Relaxed structures: As4P3I3

Sheets with different numbers of (100) layers were taken from layered As4P3I3, stacked as in the bulk. Indices refer to the conventional cell of the ordered crystal (Cm). Each sheet stands free in vacuum, and its atoms and in-plane lattice relaxed.

A sheet of As4P3I3 (Cm), 1 layer, unstable to distortion according to a learned potential, relaxed in PBE+D3(BJ):
10
Lattice="3.6957 0 0 0 9.8245 0 0 0 18.5659" pbc="T T F"
P 0 4.007 6.344
As 1.848 5.406 6.734
I 1.848 9.553 6.839
As 0 1.403 8.345
P 0 6.538 8.744
As 1.848 8.397 9.723
I 1.848 3.016 9.811
P 0 0.084 10.293
As 0 5.481 10.587
I 1.848 7.628 12.294

A sheet of As4P3I3 (Cm), 2 layers, relaxed in PBE+D3(BJ):
20
Lattice="3.7088 0 0 0 9.9244 0 0 0 25.6273" pbc="T T F"
P 0 3.883 6.316
I 1.854 9.9 6.712
As 1.854 5.251 6.767
As 0 1.554 8.297
P 0 6.609 8.599
As 1.854 8.551 9.53
I 1.854 3.051 9.878
P 0 0.104 10.171
As 0 5.586 10.46
I 1.854 7.709 12.088
P 1.854 4.049 13.53
I 0 0.562 13.963
As 0 5.366 14.135
As 1.854 2.08 15.53
P 1.854 7.087 15.776
As 0 9.086 16.774
I 0 3.597 17.1
P 1.854 0.624 17.444
As 1.854 6.115 17.649
I 0 8.209 19.32

A sheet of As4P3I3 (Cm), 4 layers, relaxed in PBE+D3(BJ):
40
Lattice="3.7051 0 0 0 9.9844 0 0 0 39.7501" pbc="T T F"
P 0 3.888 6.3
I 1.853 0.034 6.658
As 1.853 5.259 6.747
As 0 1.595 8.258
P 0 6.642 8.546
As 1.853 8.623 9.473
I 1.853 3.074 9.859
P 0 0.113 10.115
As 0 5.639 10.416
I 1.853 7.788 12.031
P 1.853 4.127 13.494
I 0 0.691 13.794
As 0 5.454 14.082
As 1.853 2.159 15.413
P 1.853 7.08 15.653
As 0 9.148 16.568
I 0 3.579 17.079
P 1.853 0.606 17.263
As 1.853 6.138 17.553
I 0 8.252 19.114
P 0 4.605 20.61
I 1.853 1.167 20.914
As 1.853 5.937 21.19
As 0 2.639 22.539
P 0 7.58 22.761
As 1.853 9.636 23.688
I 1.853 4.074 24.188
P 0 1.092 24.392
As 0 6.627 24.654
I 1.853 8.721 26.229
P 1.853 5.037 27.724
I 0 1.542 28.137
As 0 6.379 28.276
As 1.853 3.047 29.727
P 1.853 8.078 29.938
As 0 0.11 30.943
I 0 4.57 31.289
P 1.853 1.569 31.621
As 1.853 7.109 31.81
I 0 9.206 33.485
